Relaxed structures: V3Mo

In V3Mo, one Mo atom in 8 was replaced by Ti, Nb or W. All runs used one cell of 32 atoms, in which the atoms and the lattice relaxed.

V3Mo (Fm-3m), relaxed in r2SCAN:
{"group": "Fm-3m", "cell": {"a": 6.039}, "sites": [["Mo", "4b", 0, 0, 0.5], ["V", "4a", 0, 0, 0], ["V", "8c", 0.25, 0.25, 0.25]]}

V3Mo (Fm-3m), relaxed in r2SCAN+D3(BJ):
{"group": "Fm-3m", "cell": {"a": 6.003}, "sites": [["Mo", "4b", 0, 0, 0.5], ["V", "4a", 0, 0, 0], ["V", "8c", 0.25, 0.25, 0.25]]}

V3Mo (Fm-3m), relaxed in HSE06:
{"group": "Fm-3m", "cell": {"a": 6.006}, "sites": [["Mo", "4b", 0, 0, 0.5], ["V", "4a", 0, 0, 0], ["V", "8c", 0.25, 0.25, 0.25]]}

V3Mo (Fm-3m), relaxed in HSE12:
{"group": "Fm-3m", "cell": {"a": 5.996}, "sites": [["Mo", "4b", 0, 0, 0.5], ["V", "4a", 0, 0, 0], ["V", "8c", 0.25, 0.25, 0.25]]}

Ti substituting for Mo in V3Mo (Fm-3m), 1 in 8, relaxed in r2SCAN:
{"group": "Fm-3m", "cell": {"a": 12.092}, "sites": [["Mo", "4a", 0, 0, 0], ["Mo", "24d", 0, 0.25, 0.25], ["Ti", "4b", 0, 0, 0.5], ["V", "8c", 0.25, 0.25, 0.25], ["V", "24e", 0, 0, 0.2533], ["V", "32f", 0.1247, 0.1247, 0.1247], ["V", "32f", 0.1264, 0.1264, 0.3736]]}

Ti substituting for Mo in V3Mo (Fm-3m), 1 in 8, relaxed in PBEsol:
{"group": "Fm-3m", "cell": {"a": 12.003}, "sites": [["Mo", "4a", 0, 0, 0], ["Mo", "24d", 0, 0.25, 0.25], ["Ti", "4b", 0, 0, 0.5], ["V", "8c", 0.25, 0.25, 0.25], ["V", "24e", 0, 0, 0.2527], ["V", "32f", 0.1247, 0.1247, 0.1247], ["V", "32f", 0.1263, 0.1263, 0.3737]]}

Ti substituting for Mo in V3Mo (Fm-3m), 1 in 8, relaxed in r2SCAN+D3(BJ):
{"group": "Fm-3m", "cell": {"a": 12.018}, "sites": [["Mo", "4a", 0, 0, 0], ["Mo", "24d", 0, 0.25, 0.25], ["Ti", "4b", 0, 0, 0.5], ["V", "8c", 0.25, 0.25, 0.25], ["V", "24e", 0, 0, 0.2532], ["V", "32f", 0.1247, 0.1247, 0.1247], ["V", "32f", 0.1263, 0.1263, 0.3737]]}

Ti substituting for Mo in V3Mo (Fm-3m), 1 in 8, relaxed in HSE06:
{"group": "Fm-3m", "cell": {"a": 12.025}, "sites": [["Mo", "4a", 0, 0, 0], ["Mo", "24d", 0, 0.25, 0.25], ["Ti", "4b", 0, 0, 0.5], ["V", "8c", 0.25, 0.25, 0.25], ["V", "24e", 0, 0, 0.256], ["V", "32f", 0.1254, 0.1254, 0.1254], ["V", "32f", 0.1258, 0.1258, 0.3742]]}

Ti substituting for Mo in V3Mo (Fm-3m), 1 in 8, relaxed in HSE12:
{"group": "Fm-3m", "cell": {"a": 12.007}, "sites": [["Mo", "4a", 0, 0, 0], ["Mo", "24d", 0, 0.25, 0.25], ["Ti", "4b", 0, 0, 0.5], ["V", "8c", 0.25, 0.25, 0.25], ["V", "24e", 0, 0, 0.2576], ["V", "32f", 0.1254, 0.1254, 0.3746], ["V", "32f", 0.1259, 0.1259, 0.1259]]}

Nb substituting for Mo in V3Mo (Fm-3m), 1 in 8, relaxed in r2SCAN:
{"group": "Fm-3m", "cell": {"a": 12.106}, "sites": [["Mo", "4a", 0, 0, 0], ["Mo", "24d", 0, 0.25, 0.25], ["Nb", "4b", 0, 0, 0.5], ["V", "8c", 0.25, 0.25, 0.25], ["V", "24e", 0, 0, 0.2503], ["V", "32f", 0.1245, 0.1245, 0.1245], ["V", "32f", 0.1269, 0.1269, 0.3731]]}

Nb substituting for Mo in V3Mo (Fm-3m), 1 in 8, relaxed in PBEsol:
{"group": "Fm-3m", "cell": {"a": 12.018}, "sites": [["Mo", "4a", 0, 0, 0], ["Mo", "24d", 0, 0.25, 0.25], ["Nb", "4b", 0, 0, 0.5], ["V", "8c", 0.25, 0.25, 0.25], ["V", "24e", 0, 0, 0.25], ["V", "32f", 0.1246, 0.1246, 0.1246], ["V", "32f", 0.1267, 0.1267, 0.3733]]}

Nb substituting for Mo in V3Mo (Fm-3m), 1 in 8, relaxed in r2SCAN+D3(BJ):
{"group": "Fm-3m", "cell": {"a": 12.032}, "sites": [["Mo", "4a", 0, 0, 0], ["Mo", "24d", 0, 0.25, 0.25], ["Nb", "4b", 0, 0, 0.5], ["V", "8c", 0.25, 0.25, 0.25], ["V", "24e", 0, 0, 0.2502], ["V", "32f", 0.1246, 0.1246, 0.1246], ["V", "32f", 0.1268, 0.1268, 0.3732]]}

Nb substituting for Mo in V3Mo (Fm-3m), 1 in 8, relaxed in HSE06:
{"group": "Fm-3m", "cell": {"a": 12.039}, "sites": [["Mo", "4a", 0, 0, 0], ["Mo", "24d", 0, 0.25, 0.25], ["Nb", "4b", 0, 0, 0.5], ["V", "8c", 0.25, 0.25, 0.25], ["V", "24e", 0, 0, 0.2508], ["V", "32f", 0.1245, 0.1245, 0.1245], ["V", "32f", 0.127, 0.127, 0.373]]}

Nb substituting for Mo in V3Mo (Fm-3m), 1 in 8, relaxed in HSE12:
{"group": "Fm-3m", "cell": {"a": 12.019}, "sites": [["Mo", "4a", 0, 0, 0], ["Mo", "24d", 0, 0.25, 0.25], ["Nb", "4b", 0, 0, 0.5], ["V", "8c", 0.25, 0.25, 0.25], ["V", "24e", 0, 0, 0.2515], ["V", "32f", 0.1246, 0.1246, 0.1246], ["V", "32f", 0.127, 0.127, 0.373]]}

W substituting for Mo in V3Mo (Fm-3m), 1 in 8, relaxed in r2SCAN:
{"group": "Fm-3m", "cell": {"a": 12.082}, "sites": [["Mo", "4a", 0, 0, 0], ["Mo", "24d", 0, 0.25, 0.25], ["V", "8c", 0.25, 0.25, 0.25], ["V", "24e", 0, 0, 0.2511], ["V", "32f", 0.1249, 0.1249, 0.1249], ["V", "32f", 0.1254, 0.1254, 0.3746], ["W", "4b", 0, 0, 0.5]]}

W substituting for Mo in V3Mo (Fm-3m), 1 in 8, relaxed in PBEsol:
{"group": "Fm-3m", "cell": {"a": 11.997}, "sites": [["Mo", "4a", 0, 0, 0], ["Mo", "24d", 0, 0.25, 0.25], ["V", "8c", 0.25, 0.25, 0.25], ["V", "24e", 0, 0, 0.2509], ["V", "32f", 0.1249, 0.1249, 0.1249], ["V", "32f", 0.1254, 0.1254, 0.3746], ["W", "4b", 0, 0, 0.5]]}

W substituting for Mo in V3Mo (Fm-3m), 1 in 8, relaxed in r2SCAN+D3(BJ):
{"group": "Fm-3m", "cell": {"a": 12.01}, "sites": [["Mo", "4a", 0, 0, 0], ["Mo", "24d", 0, 0.25, 0.25], ["V", "8c", 0.25, 0.25, 0.25], ["V", "24e", 0, 0, 0.251], ["V", "32f", 0.1249, 0.1249, 0.1249], ["V", "32f", 0.1254, 0.1254, 0.3746], ["W", "4b", 0, 0, 0.5]]}

W substituting for Mo in V3Mo (Fm-3m), 1 in 8, relaxed in HSE06:
{"group": "Fm-3m", "cell": {"a": 12.017}, "sites": [["Mo", "4a", 0, 0, 0], ["Mo", "24d", 0, 0.25, 0.25], ["V", "8c", 0.25, 0.25, 0.25], ["V", "24e", 0, 0, 0.2515], ["V", "32f", 0.1249, 0.1249, 0.1249], ["V", "32f", 0.1255, 0.1255, 0.3745], ["W", "4b", 0, 0, 0.5]]}

W substituting for Mo in V3Mo (Fm-3m), 1 in 8, relaxed in HSE12:
{"group": "Fm-3m", "cell": {"a": 11.998}, "sites": [["Mo", "4a", 0, 0, 0], ["Mo", "24d", 0, 0.25, 0.25], ["V", "8c", 0.25, 0.25, 0.25], ["V", "24e", 0, 0, 0.2522], ["V", "32f", 0.125, 0.125, 0.125], ["V", "32f", 0.1255, 0.1255, 0.3745], ["W", "4b", 0, 0, 0.5]]}
